Relaxed structures: Ge2Sb2Te5

One point defect at a time was put into Ge2Sb2Te5: Sb vacancy; Te-on-Sb antisite. The perfect cell has 36 atoms. Its lattice was held, and the atoms relaxed.

A neutral Sb vacancy in Ge2Sb2Te5 (P-3m1), 36-atom cell, relaxed in rev-vdW-DF2 (VASP):
{"group": "P3m1", "cell": {"a": 8.552, "c": 17.137}, "sites": [["Ge", "1b", "1/3", "2/3", 0.0943], ["Ge", "1c", "2/3", "1/3", 0.886], ["Ge", "3d", 0.1627, 0.3254, 0.891], ["Ge", "3d", 0.3377, 0.1689, 0.1003], ["Sb", "1a", 0, 0, 0.3169], ["Sb", "3d", 0.0052, 0.5026, 0.3235], ["Sb", "3d", 0.0113, 0.5057, 0.6688], ["Te", "1a", 0, 0, 0.004], ["Te", "1b", "1/3", "2/3", 0.4291], ["Te", "1b", "1/3", "2/3", 0.8011], ["Te", "1c", "2/3", "1/3", 0.2072], ["Te", "1c", "2/3", "1/3", 0.5755], ["Te", "3d", 0.1595, 0.319, 0.5801], ["Te", "3d", 0.167, 0.3341, 0.2061], ["Te", "3d", 0.3314, 0.1657, 0.8011], ["Te", "3d", 0.3316, 0.1658, 0.4245], ["Te", "3d", 0.5001, 0.0002, 0.0056]]}

A neutral Te-on-Sb antisite in Ge2Sb2Te5 (P-3m1), 36-atom cell, relaxed in rev-vdW-DF2 (VASP):
{"group": "P3m1", "cell": {"a": 8.552, "c": 17.137}, "sites": [["Ge", "1a", 0, 0, 0.9016], ["Ge", "1c", "2/3", "1/3", 0.1], ["Ge", "3d", 0.1675, 0.3351, 0.1018], ["Ge", "3d", 0.5005, 0.001, 0.8994], ["Sb", "1b", "1/3", "2/3", 0.315], ["Sb", "3d", 0.3332, 0.1666, 0.3187], ["Sb", "3d", 0.3334, 0.1667, 0.6821], ["Te", "1a", 0, 0, 0.1991], ["Te", "1a", 0, 0, 0.5802], ["Te", "1b", "1/3", "2/3", 0.6858], ["Te", "1b", "1/3", "2/3", 0.9995], ["Te", "1c", "2/3", "1/3", 0.4234], ["Te", "1c", "2/3", "1/3", 0.8005], ["Te", "3d", 0.1652, 0.3304, 0.8014], ["Te", "3d", 0.1667, 0.3335, 0.4179], ["Te", "3d", 0.3341, 0.167, 0.9992], ["Te", "3d", 0.5002, 0.0005, 0.198], ["Te", "3d", 0.5031, 0.0062, 0.5798]]}
